Tetragonal KRb3Cl8F4 from first principles

This crystal was derived from RbCl2F (P4/mmm) by replacing 25% of the Rb by K in an ordered pattern.

HSE06: hybrid DFT (VASP), gave the structure
r2SCAN: meta-GGA DFT (VASP), relaxed for itself
PET-MAD-S 1.6+D3(BJ): machine-learned potential, relaxed for itself
rSCAN: meta-GGA DFT (VASP), at the HSE06 geometry

Computing times, on virtual CPUs of a shared Intel Xeon server
Method | k-points | One run
HSE06 (VASP) | 2×2×2 | 5.1 min on 8 CPUs
r2SCAN (VASP) | 4×4×4 | 3.8 min on 8 CPUs
rSCAN (VASP) | 4×4×4 | 9.1 min on 4 CPUs
HSE12 (VASP) | 2×2×2 | 3 min on 12 CPUs
PET-MAD-S 1.6+D3(BJ) | n/a | under 1 s on 1 CPU
One run is the wall time to compute the 16-atom cell from scratch, at fixed geometry with those k-points, plus any analysis of its bands, orbitals and charges, which differs between methods. Semilocal runs correct the energies, forces and stresses of HSE06 (VASP) for a coarse k-mesh, and a single run's time leaves them out.

The HSE06 k-mesh is coarse, which can put its gap about 0.05 eV off.

The crystal is tetragonal (I4/mmm). Its primitive cell in fractional coordinates:
a, b, c = 7.875, 7.875, 8.96 Å; α, β, γ = 116.07°, 63.93°, 90°
F 0.2432 0.7568 0
F 0.2432 0.2432 0
F 0.7568 0.7568 0
F 0.7568 0.2432 0
Cl 0.0698 0.9302 0.3567
Cl 0.0698 0.4265 0.3567
Cl 0.5735 0.9302 0.3567
Cl 0.5735 0.4265 0.3567
Cl 0.9302 0.0698 0.6433
Cl 0.9302 0.5735 0.6433
Cl 0.4265 0.0698 0.6433
Cl 0.4265 0.5735 0.6433
K 0 0 0
Rb 0 0.5 0
Rb 0.5 0 0
Rb 0.5 0.5 0

Rb has 4 F at 2.79 to 2.86 Å; K has 4 F at 2.71 Å.

At 0 K, PET-MAD-S 1.6+D3(BJ) finds almost no stiffness against one strain.

Band gap (eV): HSE06 gives 4.25, r2SCAN gives 2.78, rSCAN gives 2.95
Formation energy (eV/atom): HSE06 gives −1.402, r2SCAN gives −1.541, PET-MAD-S 1.6+D3(BJ) gives −1.606
Volume per atom (Å³): HSE06 gives 27.21, r2SCAN gives 26.21, PET-MAD-S 1.6+D3(BJ) gives 25.75
Harmonic-mean electron mass (m_e): HSE06 gives 0.612, r2SCAN gives 0.557

In HSE06 the gap is indirect; the valence edge is mainly Cl p; the conduction edge is mainly Cl p.